MgFeCu2N (P4/mmm)

MgFeCu2N was built from MgCoNi2N (P4/mmm) by replacing Co by Mn, then replacing Ni by Cu, then replacing Mn by Fe.

Structure relaxed by r2SCAN in the program VASP. Also run on that structure: PBEsol+SOC (VASP). Relaxed separately: PBEsol (VASP) and TM (VASP).

Computing times, on virtual CPUs of a shared Intel Xeon server
Method | k-points | One run
r2SCAN (VASP) | 7×7×7 | not given
PBEsol (VASP) | 7×7×7 | not given
PBEsol+SOC (VASP) | 7×7×7 | not given
TM (VASP) | 7×7×7 | not given
PBEsol+DMFT (w2dynamics) | 14×14×14 | 6.1 min on 8 CPUs
One run is the wall time to compute the 10-atom cell from scratch, at fixed geometry with those k-points, plus any analysis of its bands, orbitals and charges, which differs between methods. DMFT's k-points and times are for primitive cells, which can have fewer atoms, and one run covers its bands and all the iterations of its loop.

r2SCAN tends to overstate a metal's moments. Optical values are for the mean permittivity over polarisations, from direct transitions, broadened by 0.1 eV or more, and lack excitons, local fields and phonons. They have a k-mesh of their own (12×12×12), which can leave them a few per cent off. Free electrons have Gaussian fillings of 0.2 eV here, and an assumed damping of 0.1 eV. In tests on known metals, the reflectance of orange or red light was typically 5 points off, but up to 30 in coloured ones such as copper and gold. Where d or f shells are partly filled, semilocal DFT can put their empty levels several eV too low, or make an insulator a metal, and the spectrum is then far off. In tests on known crystals, the index and extinction at 193 nm were typically 0.1 off, and at times 0.6. TM is Tao and Mo's meta-GGA, which comes from an expansion of the density matrix. The density of states is a broadened average over interpolated bands, and can be 20% or more from the value at the Fermi level itself. Bulk MgFeCu2N was computed with one antiparallel order, which can lower its symmetry. At its relaxed geometry under PBEsol, the parallel order ends about 20 meV per magnetic atom higher, and no other order was tried. That test may not hold for r2SCAN, which finds much larger moments.

Tetragonal, P4/mmm (No. 123), with a = 4.008 Å, c = 3.753 Å
N 1d (1/2, 1/2, 1/2)
Mg 1a (0, 0, 0)
Fe 1c (1/2, 1/2, 0)
Cu 2e (0, 1/2, 1/2)

In r2SCAN it is unstable against its elements.

Formation energy (eV/atom): r2SCAN gives 0.134, PBEsol gives 0.065, TM gives 0.156
Volume per atom (Å³): r2SCAN gives 12.06, PBEsol gives 11.65, TM gives 11.77
Reflectance at 589 nm (%): r2SCAN gives 42.5, PBEsol gives 43.9
Refractive index at 589 nm: r2SCAN gives 2.15, PBEsol gives 2.41
Extinction coefficient at 193 nm: r2SCAN gives 1.58, PBEsol gives 1.72
Density of states within 0.4 eV of E_F (states/eV per atom): r2SCAN gives 0.43, PBEsol gives 0.52, PBEsol+SOC gives 0.55, TM gives 0.51

It has no band gap in r2SCAN. The hybrid HSE06 in the program VASP has no result, as it failed a test of convergence. Dynamical mean-field theory (PBEsol+DMFT in w2dynamics; U = 7.2 eV and J = 0.82 eV on Fe d; a static U of 6 eV on N p) describes the paramagnet at 600 K. Such results depend on U and J, and some true Mott insulators stay metals. The paramagnet is a metal whose quasiparticles are damped, so its mass enhancement is rough. It has a mass enhancement of 3.2 and unscreened d moments of up to 1.4 μB.